Relaxed structures: CoAl2TeO8

One point defect at a time was put into CoAl2TeO8: O vacancy (next to 2 Al and 1 Te); Co-on-Al antisite. The perfect cell has 24 atoms. Its lattice was held, and the atoms relaxed.

CoAl2TeO8 (Cmmm), spin-polarized, relaxed in r2SCAN+rVV10:
{"group": "Cmmm", "cell": {"a": 6.124, "b": 6.332, "c": 5.796}, "sites": [["Al", "4l", 0, 0.5, 0.2414], ["Co", "2a", 0, 0, 0], ["O", "4g", 0.2009, 0.5, 0], ["O", "4h", 0.1893, 0.5, 0.5], ["O", "8n", 0, 0.1956, 0.2464], ["Te", "2d", 0, 0, 0.5]]}

A neutral O vacancy (next to 2 Al and 1 Te) in CoAl2TeO8 (Cmmm), 24-atom cell, spin-polarized, relaxed in r2SCAN:
{"group": "Imm2", "cell": {"a": 6.355, "b": 11.604, "c": 6.136}, "sites": [["Al", "4d", 0, 0.1245, 0.4948], ["Al", "4d", 0, 0.3548, 0.4856], ["Co", "4d", 0, 0.2479, 0.9914], ["O", "2a", 0, 0, 0.3091], ["O", "2a", 0, 0, 0.6935], ["O", "2b", 0, 0.5, 0.346], ["O", "4d", 0, 0.2435, 0.2948], ["O", "4d", 0, 0.2441, 0.691], ["O", "8e", 0.1964, 0.3825, 0.9915], ["O", "8e", 0.2097, 0.1179, 0.0092], ["Te", "2a", 0, 0, 0.0026], ["Te", "2b", 0, 0.5, 0.0428]]}

A neutral O vacancy (next to 2 Al and 1 Te) in CoAl2TeO8 (Cmmm), 24-atom cell, spin-polarized, relaxed in PBEsol (doubtful):
{"group": "Imm2", "cell": {"a": 6.363, "b": 11.637, "c": 6.148}, "sites": [["Al", "4d", 0, 0.1294, 0.5039], ["Al", "4d", 0, 0.3614, 0.4703], ["Co", "4d", 0, 0.2493, 0.9991], ["O", "2a", 0, 0, 0.3131], ["O", "2a", 0, 0, 0.6881], ["O", "2b", 0, 0.5, 0.3298], ["O", "4d", 0, 0.2415, 0.2956], ["O", "4d", 0, 0.2553, 0.6977], ["O", "8e", 0.1963, 0.3681, 0.0179], ["O", "8e", 0.1986, 0.1261, 0.9997], ["Te", "2a", 0, 0, 0.9999], ["Te", "2b", 0, 0.5, 0.978]]}

A neutral O vacancy (next to 2 Al and 1 Te) in CoAl2TeO8 (Cmmm), 24-atom cell, spin-polarized, relaxed in r2SCAN+rVV10:
{"group": "Imm2", "cell": {"a": 6.332, "b": 11.592, "c": 6.124}, "sites": [["Al", "4d", 0, 0.1245, 0.4947], ["Al", "4d", 0, 0.355, 0.4859], ["Co", "4d", 0, 0.2479, 0.9916], ["O", "2a", 0, 0, 0.3093], ["O", "2a", 0, 0, 0.6936], ["O", "2b", 0, 0.5, 0.3452], ["O", "4d", 0, 0.2437, 0.2947], ["O", "4d", 0, 0.2439, 0.6913], ["O", "8e", 0.1969, 0.3823, 0.9909], ["O", "8e", 0.2102, 0.1179, 0.01], ["Te", "2a", 0, 0, 0.0027], ["Te", "2b", 0, 0.5, 0.0417]]}

A neutral O vacancy (next to 2 Al and 1 Te) in CoAl2TeO8 (Cmmm), 24-atom cell, spin-polarized, relaxed in HSE06 (doubtful):
{"group": "Imm2", "cell": {"a": 6.369, "b": 11.547, "c": 6.111}, "sites": [["Al", "4d", 0, 0.1242, 0.5044], ["Al", "4d", 0, 0.3547, 0.5126], ["Co", "4d", 0, 0.2474, 0.0066], ["O", "2a", 0, 0, 0.3075], ["O", "2a", 0, 0, 0.6916], ["O", "2b", 0, 0.5, 0.6492], ["O", "4d", 0, 0.2443, 0.7087], ["O", "4d", 0, 0.2449, 0.3053], ["O", "8e", 0.1936, 0.383, 0.0096], ["O", "8e", 0.2066, 0.1186, 0.9936], ["Te", "2a", 0, 0, 0.9984], ["Te", "2b", 0, 0.5, 0.9532]]}

A neutral Co-on-Al antisite in CoAl2TeO8 (Cmmm), 24-atom cell, spin-polarized, relaxed in r2SCAN:
24
Lattice="6.136 0 0 0 -6.355 0 -3.068 3.1775 -5.8022" pbc="T T T"
Co 3.068 -3.178 -5.78
Co 0 -3.178 -4.409
O 3.068 -1.931 -4.368
O 0 -1.243 -4.376
Al 3.068 0 -4.405
O 0 1.243 -4.376
O 3.068 1.931 -4.368
O -1.162 -3.178 -2.895
O 1.162 -3.178 -2.895
Te 3.068 -3.178 -2.91
Te 0 0 -2.885
O 1.906 0 -2.9
O 4.23 0 -2.9
O 0 -5.112 -1.425
O 3.068 -4.417 -1.433
Al 0 -3.178 -1.402
O 3.068 -1.938 -1.433
O 0 -1.243 -1.425
Al 3.068 0 -1.408
O 1.231 -3.178 -0.003
Co 3.068 -3.178 -0.008
O 4.905 -3.178 -0.003
O 1.844 0 -0.008
O 4.292 0 -0.008

A neutral Co-on-Al antisite in CoAl2TeO8 (Cmmm), 24-atom cell, spin-polarized, relaxed in PBEsol:
24
Lattice="6.1478 0 0 0 -6.3631 0 -3.0739 3.1815 -5.8186" pbc="T T T"
Co 3.074 -3.182 -5.788
Co 0 -3.182 -4.428
O 3.074 -1.936 -4.394
O 0 -1.254 -4.405
Al 3.074 0 -4.432
O 0 1.254 -4.405
O 3.074 1.936 -4.394
O -1.148 -3.182 -2.912
O 1.148 -3.182 -2.912
Te 3.074 -3.182 -2.917
Te 0 0 -2.889
O 1.92 0 -2.912
O 4.228 0 -2.912
O 0 -5.121 -1.41
O 3.074 -4.422 -1.419
Al 0 -3.182 -1.396
O 3.074 -1.941 -1.419
O 0 -1.242 -1.41
Al 3.074 0 -1.408
O 1.229 -3.182 -0.005
Co 3.074 -3.182 -0.007
O 4.919 -3.182 -0.005
O 1.853 0 -0.003
O 4.295 0 -0.003

A neutral Co-on-Al antisite in CoAl2TeO8 (Cmmm), 24-atom cell, spin-polarized, relaxed in r2SCAN+rVV10:
24
Lattice="6.1241 0 0 0 -6.3317 0 -3.062 3.1658 -5.7958" pbc="T T T"
Co 3.062 -3.166 -5.774
Co 0 -3.166 -4.405
O 3.062 -1.922 -4.364
O 0 -1.241 -4.372
Al 3.062 0 -4.401
O 0 1.241 -4.372
O 3.062 1.922 -4.364
O -1.16 -3.166 -2.892
O 1.16 -3.166 -2.892
Te 3.062 -3.166 -2.907
Te 0 0 -2.882
O 1.902 0 -2.896
O 4.222 0 -2.896
O 0 -5.091 -1.422
O 3.062 -4.404 -1.43
Al 0 -3.166 -1.4
O 3.062 -1.928 -1.43
O 0 -1.241 -1.422
Al 3.062 0 -1.405
O 1.23 -3.166 -0.003
Co 3.062 -3.166 -0.007
O 4.894 -3.166 -0.003
O 1.84 0 -0.008
O 4.284 0 -0.008

A neutral Co-on-Al antisite in CoAl2TeO8 (Cmmm), 24-atom cell, spin-polarized, relaxed in HSE06 (doubtful):
24
Lattice="6.1107 0 0 0 -6.3685 0 -3.0553 3.1843 -5.7733" pbc="T T T"
Co 3.055 -3.184 -5.761
O -1.827 0 -5.77
Co 0 0 -5.765
O 1.827 0 -5.77
Co 0 -3.184 -4.379
O 0 -1.199 -4.36
Al 3.055 0 -4.386
O 0 1.199 -4.36
O 3.055 -1.956 -4.347
O 3.055 1.956 -4.347
O -1.159 -3.184 -2.871
O 1.159 -3.184 -2.871
Te 3.055 -3.184 -2.883
Te 0 0 -2.878
O 1.895 0 -2.888
O 4.215 0 -2.888
O 0 -5.137 -1.418
O 3.055 -4.422 -1.434
Al 0 -3.184 -1.377
O 3.055 -1.946 -1.434
O 0 -1.231 -1.418
Al 3.055 0 -1.409
O 1.825 0 -0.02
O 4.286 0 -0.02
